Computed properties of YLuP4C4 (P4/m)

This crystal was derived from YB2C2 (P4/mbm) by replacing 50% of the Y by Lu in an ordered pattern, then replacing B by P.

We optimised the atoms and lattice with plane-wave r2SCAN in our DFT code, keeping the symmetry. For comparison we relaxed it with PBEsol (our DFT code) and the machine-learned potential PET-MAD-S 1.6.

Computing times, on virtual CPUs of a shared Intel Xeon (Granite Rapids) server
Method | k-points | One run
r2SCAN (our DFT code) | 6×6×9 | 2.2 min on 1 CPU
r2SCAN (VASP) | 6×6×9 | not given
PBEsol (our DFT code) | 6×6×9 | 54 s on 1 CPU
r2SCAN+SOC (our DFT code) | 6×6×9 | 5.1 min on 2 CPUs
PET-MAD-S 1.6 | n/a | under 1 s on 1 CPU
One run is the wall time to compute the 10-atom cell from scratch, at fixed geometry with those k-points, plus any analysis of its bands, orbitals and charges, which differs between methods.

An atom moved by 1.6 Å as the cell relaxed, so its bonds may not be those that it was built with. The cell's proportions changed by 22% as it relaxed. A machine-learned potential finds that this structure, once disturbed, distorts and gains at least 319 meV per atom. The formation energy's elemental references include diamond-cubic C and orthorhombic P. The density of states is a broadened average over interpolated bands, and can be 20% or more from the value at the Fermi level itself.

The crystal is tetragonal (P4/m). Its primitive cell in extended XYZ format, in Å:
10
Lattice="6.6552 0 0 0 6.6552 0 0 0 3.5114" pbc="T T T"
P 4.687 1.386 1.756
P 1.968 5.269 1.756
P 1.386 1.968 1.756
P 5.269 4.687 1.756
C 2.991 1.394 1.756
C 3.664 5.261 1.756
C 1.394 3.664 1.756
C 5.261 2.991 1.756
Lu 3.328 3.328 0
Y 0 0 0

Property | Method and value
Formation energy (eV/atom) | r2SCAN gives 0.279, PBEsol gives 0.353, PET-MAD-S 1.6 gives 0.229
Volume per atom (Å³) | r2SCAN gives 15.55, PBEsol gives 14.62, PET-MAD-S 1.6 gives 15.81
Bulk modulus (GPa) | PET-MAD-S 1.6 gives 69
Density of states at E_F (states/eV per atom) | r2SCAN gives 0.40, PBEsol gives 0.39

It has no band gap in r2SCAN, and the states at the Fermi level are mainly C p and Y d.

At 0 K, PET-MAD-S 1.6 finds it unstable, with imaginary vibration in a supercell of 20 atoms (down to 84i cm⁻¹). In r2SCAN it is unstable against its elements.